Relaxed structures: CsVS2O8

One point defect at a time was put into CsVS2O8: O vacancy (4-fold site); S vacancy. The perfect cell has 36 atoms. Its lattice was held, and the atoms relaxed.

CsVS2O8 (P-3), spin-polarized, relaxed in PBEsol:
{"group": "P-3", "cell": {"a": 4.893, "c": 8.784}, "sites": [["Cs", "1a", 0, 0, 0], ["O", "2d", "1/3", "2/3", 0.1435], ["O", "6g", 0.0711, 0.358, 0.3667], ["S", "2d", "1/3", "2/3", 0.3098], ["V", "1b", 0, 0, 0.5]]}

A neutral O vacancy (4-fold site) in CsVS2O8 (P-3), 36-atom cell, spin-polarized, relaxed in PBEsol:
{"group": "R3", "cell": {"a": 8.476, "c": 26.353}, "sites": [["Cs", "9b", 0.0085, 0.6747, 0.334], ["O", "3a", 0, 0, 0.286], ["O", "3a", 0, 0, 0.6188], ["O", "9b", 0.0027, 0.3293, 0.0472], ["O", "9b", 0.0686, 0.877, 0.8779], ["O", "9b", 0.0721, 0.8815, 0.2117], ["O", "9b", 0.0743, 0.884, 0.5443], ["O", "9b", 0.189, 0.4031, 0.4538], ["O", "9b", 0.1905, 0.4055, 0.7888], ["O", "9b", 0.1909, 0.4038, 0.1222], ["S", "3a", 0, 0, 0.2303], ["S", "3a", 0, 0, 0.5632], ["S", "3a", 0, 0, 0.8998], ["S", "9b", 0.0011, 0.3321, 0.1029], ["V", "9b", 0.0001, 0.6687, 0.8337]]}

A neutral O vacancy (4-fold site) in CsVS2O8 (P-3), 36-atom cell, spin-polarized, relaxed in r2SCAN:
{"group": "R3", "cell": {"a": 8.48, "c": 26.516}, "sites": [["Cs", "9b", 0.0054, 0.6714, 0.3334], ["O", "3a", 0, 0, 0.285], ["O", "3a", 0, 0, 0.618], ["O", "9b", 0.0026, 0.3304, 0.0482], ["O", "9b", 0.0712, 0.8807, 0.8779], ["O", "9b", 0.0726, 0.8832, 0.2115], ["O", "9b", 0.0746, 0.8852, 0.5443], ["O", "9b", 0.1884, 0.4041, 0.4541], ["O", "9b", 0.189, 0.4059, 0.7888], ["O", "9b", 0.1899, 0.4052, 0.1223], ["S", "3a", 0, 0, 0.23], ["S", "3a", 0, 0, 0.563], ["S", "3a", 0, 0, 0.8997], ["S", "9b", 0.0006, 0.3351, 0.7698], ["V", "9b", 0.0002, 0.6689, 0.8337]]}

A neutral S vacancy in CsVS2O8 (P-3), 36-atom cell, spin-polarized, relaxed in PBEsol:
{"group": "R3", "cell": {"a": 8.476, "c": 26.353}, "sites": [["Cs", "9b", 0.0024, 0.6768, 0.9985], ["O", "3a", 0, 0, 0.2805], ["O", "3a", 0, 0, 0.6162], ["O", "3a", 0, 0, 0.9771], ["O", "9b", 0.0183, 0.3441, 0.3823], ["O", "9b", 0.0633, 0.8754, 0.5418], ["O", "9b", 0.0773, 0.8561, 0.8755], ["O", "9b", 0.0805, 0.8904, 0.2051], ["O", "9b", 0.184, 0.3975, 0.122], ["O", "9b", 0.1914, 0.3954, 0.7879], ["O", "9b", 0.1919, 0.406, 0.4596], ["S", "3a", 0, 0, 0.2254], ["S", "3a", 0, 0, 0.561], ["S", "9b", 0.0047, 0.3347, 0.4373], ["V", "9b", 0.0114, 0.6927, 0.8377]]}

A neutral S vacancy in CsVS2O8 (P-3), 36-atom cell, spin-polarized, relaxed in r2SCAN:
{"group": "R3", "cell": {"a": 8.48, "c": 26.516}, "sites": [["Cs", "9b", 0.0024, 0.6719, 0.9991], ["O", "3a", 0, 0, 0.2799], ["O", "3a", 0, 0, 0.6153], ["O", "3a", 0, 0, 0.9736], ["O", "9b", 0.0148, 0.3425, 0.3831], ["O", "9b", 0.0639, 0.877, 0.5417], ["O", "9b", 0.0762, 0.8557, 0.8752], ["O", "9b", 0.0799, 0.8909, 0.2054], ["O", "9b", 0.1833, 0.3976, 0.1224], ["O", "9b", 0.1904, 0.3959, 0.7882], ["O", "9b", 0.1908, 0.4054, 0.459], ["S", "3a", 0, 0, 0.2254], ["S", "3a", 0, 0, 0.5607], ["S", "9b", 0.0038, 0.3343, 0.4376], ["V", "9b", 0.0111, 0.693, 0.8377]]}
